Relaxed structures: MgZnSSe

In MgZnSSe, one Se atom in 8 (site 4 of 4) was replaced by Cl, As or I. All runs used one cell of 32 atoms, in which the atoms and the lattice relaxed.

MgZnSSe (Pm), relaxed in r2SCAN (VASP):
{"group": "Pm", "cell": {"a": 6.951, "b": 3.998, "c": 13.067, "beta": 90.31}, "sites": [["Mg", "1a", 0.3199, 0, 0.7456], ["Mg", "1a", 0.3204, 0, 0.246], ["Mg", "1a", 0.659, 0, 0.0018], ["Mg", "1b", 0.8445, 0.5, 0.2596], ["S", "1a", 0.3224, 0, 0.0562], ["S", "1a", 0.3299, 0, 0.5572], ["S", "1b", 0.1617, 0.5, 0.8134], ["S", "1b", 0.1735, 0.5, 0.3176], ["Se", "1a", 0.6587, 0, 0.3194], ["Se", "1a", 0.6704, 0, 0.8071], ["Se", "1b", 0.8401, 0.5, 0.5626], ["Se", "1b", 0.8475, 0.5, 0.0647], ["Zn", "1a", 0.6568, 0, 0.5069], ["Zn", "1b", 0.173, 0.5, 0.9938], ["Zn", "1b", 0.1779, 0.5, 0.497], ["Zn", "1b", 0.8443, 0.5, 0.7512]]}

MgZnSSe (Pm), relaxed in PBEsol (VASP):
{"group": "Pm", "cell": {"a": 6.932, "b": 3.982, "c": 13.029, "beta": 90.39}, "sites": [["Mg", "1a", 0.3186, 0, 0.245], ["Mg", "1a", 0.3197, 0, 0.7452], ["Mg", "1a", 0.6587, 0, 0.0014], ["Mg", "1b", 0.8441, 0.5, 0.2607], ["S", "1a", 0.3208, 0, 0.0549], ["S", "1a", 0.3302, 0, 0.5565], ["S", "1b", 0.1614, 0.5, 0.814], ["S", "1b", 0.1737, 0.5, 0.3185], ["Se", "1a", 0.6564, 0, 0.3206], ["Se", "1a", 0.6721, 0, 0.806], ["Se", "1b", 0.8412, 0.5, 0.5626], ["Se", "1b", 0.849, 0.5, 0.0651], ["Zn", "1a", 0.657, 0, 0.5078], ["Zn", "1b", 0.1727, 0.5, 0.9935], ["Zn", "1b", 0.1784, 0.5, 0.4973], ["Zn", "1b", 0.8461, 0.5, 0.751]]}

Cl substituting for Se (site 4 of 4) in MgZnSSe (Pm), 1 in 8, spin-polarized, relaxed in r2SCAN (VASP):
32
Lattice="0 -7.9746 0 6.9976 -3.9873 -0.0499 -0.094 3.9873 13.0809" pbc="T T T"
Zn 5.79 -9.968 0.05
Zn 4.748 -5.981 0.397
S 5.846 -9.968 2.398
Se 2.272 -8 2.479
S 5.834 -5.981 2.483
Se 2.272 -3.962 2.479
Zn 1.073 -5.981 3.205
Mg 4.715 -7.982 3.313
Mg 4.715 -3.98 3.313
Zn 1.061 -1.994 3.255
Se 1.088 -5.981 5.688
Se 1.082 -1.994 5.724
S 4.637 -7.996 5.775
S 4.637 -3.966 5.775
Zn 2.356 -3.993 6.437
Zn 2.356 0.005 6.437
Zn 5.708 -5.981 6.488
Zn 5.748 -1.994 6.55
S 5.744 -5.981 8.822
Se 2.364 -3.985 8.898
S 5.826 -1.994 8.915
Se 2.364 -0.003 8.898
Mg 1.022 -1.994 9.621
Mg 1.112 1.994 9.727
Mg 4.74 -3.993 9.789
Mg 4.74 0.006 9.789
S 4.716 -4.048 12.234
Se 0.93 -1.994 12.157
S 4.716 0.06 12.234
Cl 1.315 1.994 12.186
Mg 2.416 -3.851 13.03
Mg 2.416 -0.136 13.03

Cl substituting for Se (site 4 of 4) in MgZnSSe (Pm), 1 in 8, spin-polarized, relaxed in PBEsol (VASP):
32
Lattice="0 -7.9628 0 6.9853 -3.9814 -0.0466 -0.0881 3.9814 13.0178" pbc="T T T"
Zn 5.786 -9.954 0.066
Zn 4.794 -5.972 0.386
S 5.848 -9.954 2.394
Se 2.267 -7.983 2.464
S 5.834 -5.972 2.46
Se 2.267 -3.961 2.464
Zn 1.074 -5.972 3.195
Mg 4.71 -7.969 3.3
Mg 4.71 -3.975 3.3
Zn 1.066 -1.991 3.251
Se 1.093 -5.972 5.664
Se 1.084 -1.991 5.709
S 4.637 -7.983 5.759
S 4.637 -3.961 5.759
Zn 2.364 -3.987 6.393
Zn 2.364 0.006 6.393
Zn 5.698 -5.972 6.451
Zn 5.743 -1.991 6.511
S 5.728 -5.972 8.777
Se 2.374 -3.976 8.851
S 5.81 -1.991 8.867
Se 2.374 -0.006 8.851
Mg 1.019 -1.991 9.563
Mg 1.109 1.991 9.651
Mg 4.742 -3.988 9.758
Mg 4.742 0.006 9.758
Se 0.932 -1.991 12.111
Cl 1.261 1.991 12.125
S 4.708 -4.04 12.213
S 4.708 0.058 12.213
Mg 2.391 -3.883 12.95
Mg 2.391 -0.099 12.95

As substituting for Se (site 4 of 4) in MgZnSSe (Pm), 1 in 8, relaxed in r2SCAN (VASP):
32
Lattice="0 -7.9002 0 6.9821 -3.9501 -0.0235 -0.0441 3.9501 13.1794" pbc="T T T"
Mg 2.419 -7.936 0.031
Mg 2.419 -3.914 0.031
Zn 5.769 -9.875 0.069
Zn 5.834 -5.925 0.084
S 5.85 -9.875 2.429
S 5.832 -5.925 2.448
Se 2.298 -7.9 2.563
Se 2.298 -3.95 2.563
Zn 1.056 -5.925 3.295
Zn 1.044 -1.975 3.285
Mg 4.735 -7.903 3.359
Mg 4.735 -3.947 3.359
Se 1.072 -1.975 5.75
S 4.643 -7.896 5.813
Se 1.074 -5.925 5.758
S 4.643 -3.955 5.813
Zn 2.372 -3.943 6.488
Zn 2.372 -0.007 6.488
Zn 5.715 -5.925 6.621
Zn 5.7 -1.975 6.606
Se 2.384 -3.938 8.93
S 5.734 -1.975 8.936
Se 2.384 -0.012 8.93
S 5.763 -5.925 8.972
Mg 1.048 1.975 9.68
Mg 1.063 -1.975 9.755
Mg 4.717 -3.948 9.928
Mg 4.717 -0.002 9.928
As 0.963 1.975 12.227
Se 1.024 -1.975 12.327
S 4.689 -3.952 12.422
S 4.689 0.002 12.422

As substituting for Se (site 4 of 4) in MgZnSSe (Pm), 1 in 8, relaxed in PBEsol (VASP):
32
Lattice="0 -7.8599 0 6.9647 -3.93 -0.0318 -0.0598 3.93 13.1504" pbc="T T T"
Mg 2.409 -7.908 0.032
Mg 2.409 -3.882 0.032
Zn 5.759 -9.825 0.064
Zn 5.816 -5.895 0.09
S 5.842 -9.825 2.409
S 5.823 -5.895 2.432
Se 2.281 -7.861 2.567
Se 2.281 -3.929 2.567
Mg 4.722 -7.864 3.35
Zn 1.045 -5.895 3.295
Mg 4.722 -3.926 3.35
Zn 1.033 -1.965 3.288
Se 1.055 -5.895 5.747
Se 1.054 -1.965 5.74
S 4.621 -7.853 5.801
S 4.621 -3.937 5.801
Zn 2.358 -3.924 6.459
Zn 2.358 -0.006 6.459
Zn 5.689 -5.895 6.602
Zn 5.669 -1.965 6.575
S 5.737 -5.895 8.935
Se 2.386 -3.916 8.892
S 5.702 -1.965 8.891
Se 2.386 -0.014 8.892
Mg 1.034 1.965 9.627
Mg 1.052 -1.965 9.723
Mg 4.709 -3.926 9.92
Mg 4.709 -0.004 9.92
As 0.921 1.965 12.175
Se 0.995 -1.965 12.295
S 4.67 -3.93 12.408
S 4.67 0 12.408

I substituting for Se (site 4 of 4) in MgZnSSe (Pm), 1 in 8, spin-polarized, relaxed in r2SCAN (VASP):
32
Lattice="0 -8.0291 0 7.0106 -4.0145 -0.0317 -0.0597 4.0145 13.1759" pbc="T T T"
Zn 5.804 -10.036 0.069
Mg 2.579 -7.755 0.053
Mg 2.579 -4.288 0.053
Zn 4.891 -6.022 0.367
S 5.875 -10.036 2.433
S 5.866 -6.022 2.518
Se 2.304 -8.034 2.569
Se 2.304 -4.009 2.569
Zn 1.08 -6.022 3.277
Zn 1.086 -2.007 3.272
Mg 4.76 -8.035 3.361
Mg 4.76 -4.009 3.361
Se 1.104 -2.007 5.746
S 4.679 -8.041 5.821
Se 1.106 -6.022 5.759
S 4.679 -4.003 5.821
Zn 2.387 -4.003 6.459
Zn 2.387 -0.012 6.459
Zn 5.752 -6.022 6.559
Zn 5.755 -2.007 6.6
S 5.782 -6.022 8.903
Se 2.392 -3.988 8.923
Se 2.392 -0.026 8.923
S 5.788 -2.007 8.952
Mg 1.104 2.007 9.567
Mg 1.052 -2.007 9.708
Mg 4.757 -4.032 9.868
Mg 4.757 0.018 9.868
Se 0.966 -2.007 12.25
S 4.753 -4.09 12.328
S 4.753 0.076 12.328
I 1.043 2.007 12.381

I substituting for Se (site 4 of 4) in MgZnSSe (Pm), 1 in 8, spin-polarized, relaxed in PBEsol (VASP):
32
Lattice="0 -8.0133 0 6.9961 -4.0067 -0.0325 -0.0614 4.0067 13.1096" pbc="T T T"
Mg 2.56 -7.77 0.042
Mg 2.56 -4.25 0.042
Zn 5.81 -10.017 0.086
Zn 4.98 -6.01 0.327
S 5.873 -10.017 2.426
S 5.857 -6.01 2.485
Se 2.287 -8.017 2.555
Se 2.287 -4.003 2.555
Mg 4.747 -8.018 3.341
Zn 1.076 -6.01 3.274
Mg 4.747 -4.002 3.341
Zn 1.077 -2.003 3.272
Se 1.098 -6.01 5.742
Se 1.097 -2.003 5.735
S 4.664 -8.021 5.798
S 4.664 -3.999 5.798
Zn 2.385 -3.999 6.422
Zn 2.385 -0.008 6.422
Zn 5.728 -6.01 6.518
Zn 5.724 -2.003 6.546
S 5.761 -6.01 8.852
Se 2.398 -3.979 8.879
S 5.759 -2.003 8.894
Se 2.398 -0.028 8.879
Mg 1.091 2.003 9.48
Mg 1.044 -2.003 9.643
Mg 4.756 -4.025 9.832
Mg 4.756 0.019 9.832
Se 0.964 -2.003 12.195
S 4.75 -4.084 12.3
S 4.75 0.077 12.3
I 0.982 2.003 12.313
